Relaxed structures: CsIO3

In CsIO3, a fraction x of the O atoms was replaced by S. Every composition used one cell of 10 atoms with 6 of these sites, and the atoms and the lattice relaxed.

CsIO3 (R3m), relaxed in vdW-DF2 (VASP):
{"group": "R3m", "cell": {"a": 6.727, "c": 8.395}, "sites": [["Cs", "3a", 0, 0, 0.0006], ["I", "3a", 0, 0, 0.5177], ["O", "9b", 0.1912, 0.3824, 0.2862]]}

CsIO3 (R3m), relaxed in r2SCAN+D3(BJ)-ATM (our DFT code):
{"group": "R3m", "cell": {"a": 6.592, "c": 8.046}, "sites": [["Cs", "3a", 0, 0, 0.0017], ["I", "3a", 0, 0, 0.4842], ["O", "9b", 0.0523, 0.5261, 0.0458]]}

CsISO2 (Cm), relaxed in r2SCAN (our DFT code) (doubtful: the result may have an error that comes from the set-up or the analysis):
{"group": "Cm", "cell": {"a": 6.917, "b": 6.889, "c": 5.811, "beta": 92.65}, "sites": [["Cs", "2a", 0.4981, 0.5, 0.9084], ["I", "2a", 0.0197, 0.5, 0.4906], ["O", "4b", 0.1779, 0.2967, 0.5637], ["S", "2a", 0.0031, 0.5, 0.0967]]}

CsISO2 (Cm), relaxed in PBEsol (our DFT code):
{"group": "Cm", "cell": {"a": 6.818, "b": 6.761, "c": 5.644, "beta": 92.11}, "sites": [["Cs", "2a", 0.4937, 0.5, 0.9186], ["I", "2a", 0.0208, 0.5, 0.4942], ["O", "4b", 0.1839, 0.291, 0.5616], ["S", "2a", 0.4945, 0, 0.0871]]}

CsISO2 (Cm), relaxed in HSE06 (our DFT code) (doubtful: the result may have an error that comes from the set-up or the analysis):
{"group": "Cm", "cell": {"a": 7.0, "b": 6.94, "c": 6.052, "beta": 94.88}, "sites": [["Cs", "2a", 0.0038, 0, 0.8934], ["I", "2a", 0.0169, 0.5, 0.4815], ["O", "4b", 0.168, 0.2996, 0.5708], ["S", "2a", 0.02, 0.5, 0.1065]]}

CsIS2O (Cm), relaxed in r2SCAN (our DFT code):
{"group": "Cm", "cell": {"a": 8.448, "b": 7.289, "c": 4.911, "beta": 91.76}, "sites": [["Cs", "2a", 0.0502, 0, 0.9825], ["I", "2a", 0.4644, 0, 0.541], ["O", "2a", 0.4993, 0, 0.9087], ["S", "4b", 0.3046, 0.2536, 0.4723]]}

CsIS2O (Cm), relaxed in PBEsol (our DFT code):
{"group": "Cm", "cell": {"a": 8.104, "b": 7.036, "c": 4.878, "beta": 91.65}, "sites": [["Cs", "2a", 0.0548, 0, 0.981], ["I", "2a", 0.4678, 0, 0.5418], ["O", "2a", 0.4973, 0, 0.9158], ["S", "4b", 0.3016, 0.267, 0.4691]]}

CsIS2O (Cm), relaxed in vdW-DF2 (VASP):
{"group": "Cm", "cell": {"a": 8.727, "b": 7.469, "c": 4.891, "beta": 92.43}, "sites": [["Cs", "2a", 0.0463, 0, 0.9822], ["I", "2a", 0.4641, 0, 0.5381], ["O", "2a", 0.0061, 0.5, 0.9181], ["S", "4b", 0.3033, 0.2553, 0.4692]]}

CsIS2O (Cm), relaxed in r2SCAN+D3(BJ)-ATM (our DFT code):
{"group": "Cm", "cell": {"a": 8.353, "b": 7.239, "c": 4.833, "beta": 91.79}, "sites": [["Cs", "2a", 0.0497, 0, 0.9813], ["I", "2a", 0.4655, 0, 0.5399], ["O", "2a", 0.0012, 0.5, 0.9136], ["S", "4b", 0.3034, 0.2551, 0.471]]}

CsIS2O (Cm), relaxed in HSE06 (our DFT code):
{"group": "Cm", "cell": {"a": 8.548, "b": 7.37, "c": 5.014, "beta": 92.3}, "sites": [["Cs", "2a", 0.0457, 0, 0.9867], ["I", "2a", 0.4641, 0, 0.5432], ["O", "2a", 0, 0.5, 0.9007], ["S", "4b", 0.3067, 0.2481, 0.4731]]}

Cs2I2S5O (Cm), relaxed in PBEsol (our DFT code):
{"group": "Cm", "cell": {"a": 12.255, "b": 7.285, "c": 7.963, "beta": 126.19}, "sites": [["Cs", "2a", 0.4866, 0.5, 0.0047], ["Cs", "2a", 0.4957, 0, 0.4297], ["I", "2a", 0.2419, 0, 0.7815], ["I", "2a", 0.2839, 0.5, 0.3062], ["O", "2a", 0.4634, 0.5, 0.4049], ["S", "2a", 0.4766, 0, 0.9459], ["S", "4b", 0.1983, 0.2556, 0.9125], ["S", "4b", 0.266, 0.2481, 0.4662]]}

Cs2I2S5O (Cm), relaxed in HSE06 (our DFT code):
{"group": "Cm", "cell": {"a": 12.787, "b": 7.545, "c": 8.366, "beta": 123.8}, "sites": [["Cs", "2a", 0.0058, 0.5, 0.4539], ["Cs", "2a", 0.4926, 0.5, 0.0223], ["I", "2a", 0.2499, 0, 0.7951], ["I", "2a", 0.2857, 0.5, 0.3052], ["O", "2a", 0.4486, 0.5, 0.3794], ["S", "2a", 0.4657, 0, 0.9644], ["S", "4b", 0.1974, 0.2432, 0.9018], ["S", "4b", 0.2668, 0.2599, 0.4532]]}

CsIS3 (R3m), relaxed in r2SCAN (our DFT code):
{"group": "R3m", "cell": {"a": 7.436, "c": 10.518}, "sites": [["Cs", "3a", 0, 0, 0.9818], ["I", "3a", 0, 0, 0.5363], ["S", "9b", 0.1668, 0.3335, 0.2862]]}

CsIS3 (R3m), relaxed in PBEsol (our DFT code):
{"group": "R3m", "cell": {"a": 7.177, "c": 10.057}, "sites": [["Cs", "3a", 0, 0, 0.9758], ["I", "3a", 0, 0, 0.5341], ["S", "9b", 0.0176, 0.5088, 0.9556]]}

CsIS3 (R3m), relaxed in vdW-DF2 (VASP):
{"group": "R3m", "cell": {"a": 7.559, "c": 10.902}, "sites": [["Cs", "3a", 0, 0, 0.9864], ["I", "3a", 0, 0, 0.5368], ["S", "9b", 0.0079, 0.5039, 0.9512]]}

CsIS3 (R3m), relaxed in HSE06 (our DFT code):
{"group": "R3m", "cell": {"a": 7.464, "c": 11.104}, "sites": [["Cs", "3a", 0, 0, 0.9995], ["I", "3a", 0, 0, 0.5355], ["S", "9b", 0.1689, 0.3378, 0.2806]]}
